Relaxed structures: NbCo3B2

In NbCo3B2, every Nb atom was replaced by Ti, V, Mo or Ta. Each began in the structure of NbCo3B2, and the atoms and the lattice relaxed within its symmetry.

NbCo3B2 (P6/mmm), unstable to distortion according to a learned potential, relaxed in PBEsol (our DFT code):
{"group": "P6/mmm", "cell": {"a": 4.772, "c": 2.928}, "sites": [["B", "2c", "1/3", "2/3", 0], ["Co", "3g", 0, 0.5, 0.5], ["Nb", "1a", 0, 0, 0]]}

NbCo3B2 (P6/mmm), unstable to distortion according to a learned potential, relaxed in LDA (GPAW):
{"group": "P6/mmm", "cell": {"a": 4.738, "c": 2.91}, "sites": [["B", "2c", "1/3", "2/3", 0], ["Co", "3g", 0, 0.5, 0.5], ["Nb", "1a", 0, 0, 0]]}

NbCo3B2 (P6/mmm), unstable to distortion according to a learned potential, relaxed in HSE06 (our DFT code):
{"group": "P6/mmm", "cell": {"a": 4.813, "c": 2.858}, "sites": [["B", "2c", "1/3", "2/3", 0], ["Co", "3g", 0, 0.5, 0.5], ["Nb", "1a", 0, 0, 0]]}

NbCo3B2 (P6/mmm), unstable to distortion according to a learned potential, relaxed in HSE12s (our DFT code):
{"group": "P6/mmm", "cell": {"a": 4.817, "c": 2.825}, "sites": [["B", "2c", "1/3", "2/3", 0], ["Co", "3g", 0, 0.5, 0.5], ["Nb", "1a", 0, 0, 0]]}

TiCo3B2 (P6/mmm), spin-polarized, unstable to distortion according to a learned potential, relaxed in PBEsol (our DFT code):
{"group": "P6/mmm", "cell": {"a": 4.747, "c": 2.92}, "sites": [["B", "2c", "1/3", "2/3", 0], ["Co", "3g", 0, 0.5, 0.5], ["Ti", "1a", 0, 0, 0]]}

TiCo3B2 (P6/mmm), spin-polarized, unstable to distortion according to a learned potential, relaxed in HSE06 (our DFT code) (doubtful):
{"group": "P6/mmm", "cell": {"a": 4.852, "c": 2.814}, "sites": [["B", "2c", "1/3", "2/3", 0], ["Co", "3g", 0, 0.5, 0.5], ["Ti", "1a", 0, 0, 0]]}

VCo3B2 (P6/mmm), unstable to distortion according to a learned potential, relaxed in PBEsol (our DFT code):
{"group": "P6/mmm", "cell": {"a": 4.713, "c": 2.885}, "sites": [["B", "2c", "1/3", "2/3", 0], ["Co", "3g", 0, 0.5, 0.5], ["V", "1a", 0, 0, 0]]}

VCo3B2 (P6/mmm), unstable to distortion according to a learned potential, relaxed in HSE06 (our DFT code):
{"group": "P6/mmm", "cell": {"a": 4.759, "c": 2.799}, "sites": [["B", "2c", "1/3", "2/3", 0], ["Co", "3g", 0, 0.5, 0.5], ["V", "1a", 0, 0, 0]]}

VCo3B2 (P6/mmm), unstable to distortion according to a learned potential, relaxed in HSE12s (our DFT code) (doubtful: it relaxed to a cell whose proportions differ from the given one's by over 8%):
{"group": "P6/mmm", "cell": {"a": 4.874, "c": 2.674}, "sites": [["B", "2c", "1/3", "2/3", 0], ["Co", "3g", 0, 0.5, 0.5], ["V", "1a", 0, 0, 0]]}

MoCo3B2 (P6/mmm), unstable to distortion according to a learned potential, relaxed in PBEsol (our DFT code):
{"group": "P6/mmm", "cell": {"a": 4.709, "c": 2.932}, "sites": [["B", "2c", "1/3", "2/3", 0], ["Co", "3g", 0, 0.5, 0.5], ["Mo", "1a", 0, 0, 0]]}

MoCo3B2 (P6/mmm), unstable to distortion according to a learned potential, relaxed in HSE06 (our DFT code) (doubtful: a missing or small moment may come from starting with too little spin, or none):
{"group": "P6/mmm", "cell": {"a": 4.714, "c": 2.893}, "sites": [["B", "2c", "1/3", "2/3", 0], ["Co", "3g", 0, 0.5, 0.5], ["Mo", "1a", 0, 0, 0]]}

MoCo3B2 (P6/mmm), unstable to distortion according to a learned potential, relaxed in HSE12s (our DFT code) (doubtful: a missing or small moment may come from starting with too little spin, or none):
{"group": "P6/mmm", "cell": {"a": 4.708, "c": 2.867}, "sites": [["B", "2c", "1/3", "2/3", 0], ["Co", "3g", 0, 0.5, 0.5], ["Mo", "1a", 0, 0, 0]]}

TaCo3B2 (P6/mmm), unstable to distortion according to a learned potential, relaxed in PBEsol (our DFT code):
{"group": "P6/mmm", "cell": {"a": 4.748, "c": 2.947}, "sites": [["B", "2c", "1/3", "2/3", 0], ["Co", "3g", 0, 0.5, 0.5], ["Ta", "1a", 0, 0, 0]]}

TaCo3B2 (P6/mmm), unstable to distortion according to a learned potential, relaxed in LDA (GPAW):
{"group": "P6/mmm", "cell": {"a": 4.716, "c": 2.928}, "sites": [["B", "2c", "1/3", "2/3", 0], ["Co", "3g", 0, 0.5, 0.5], ["Ta", "1a", 0, 0, 0]]}

TaCo3B2 (P6/mmm), unstable to distortion according to a learned potential, relaxed in HSE06 (our DFT code):
{"group": "P6/mmm", "cell": {"a": 4.793, "c": 2.875}, "sites": [["B", "2c", "1/3", "2/3", 0], ["Co", "3g", 0, 0.5, 0.5], ["Ta", "1a", 0, 0, 0]]}

TaCo3B2 (P6/mmm), unstable to distortion according to a learned potential, relaxed in HSE12s (our DFT code):
{"group": "P6/mmm", "cell": {"a": 4.805, "c": 2.834}, "sites": [["B", "2c", "1/3", "2/3", 0], ["Co", "3g", 0, 0.5, 0.5], ["Ta", "1a", 0, 0, 0]]}

MoCo3B2 (P6/mmm), held on the lattice of NbCo3B2, spin-polarized, relaxed in r2SCAN (our DFT code):
{"group": "P6/mmm", "cell": {"a": 4.798, "c": 2.923}, "sites": [["B", "2c", "1/3", "2/3", 0], ["Co", "3g", 0, 0.5, 0.5], ["Mo", "1a", 0, 0, 0]]}

MoCo3B2 (P6/mmm), held on the lattice of NbCo3B2, spin-polarized, relaxed in PBEsol (our DFT code):
{"group": "P6/mmm", "cell": {"a": 4.772, "c": 2.928}, "sites": [["B", "2c", "1/3", "2/3", 0], ["Co", "3g", 0, 0.5, 0.5], ["Mo", "1a", 0, 0, 0]]}

MoCo3B2 (P6/mmm), held on the lattice of NbCo3B2, spin-polarized, relaxed in HSE06 (our DFT code) (doubtful):
{"group": "P6/mmm", "cell": {"a": 4.813, "c": 2.858}, "sites": [["B", "2c", "1/3", "2/3", 0], ["Co", "3g", 0, 0.5, 0.5], ["Mo", "1a", 0, 0, 0]]}

MoCo3B2 (P6/mmm), held on the lattice of NbCo3B2, spin-polarized, relaxed in HSE12s (our DFT code) (doubtful):
{"group": "P6/mmm", "cell": {"a": 4.817, "c": 2.825}, "sites": [["B", "2c", "1/3", "2/3", 0], ["Co", "3g", 0, 0.5, 0.5], ["Mo", "1a", 0, 0, 0]]}
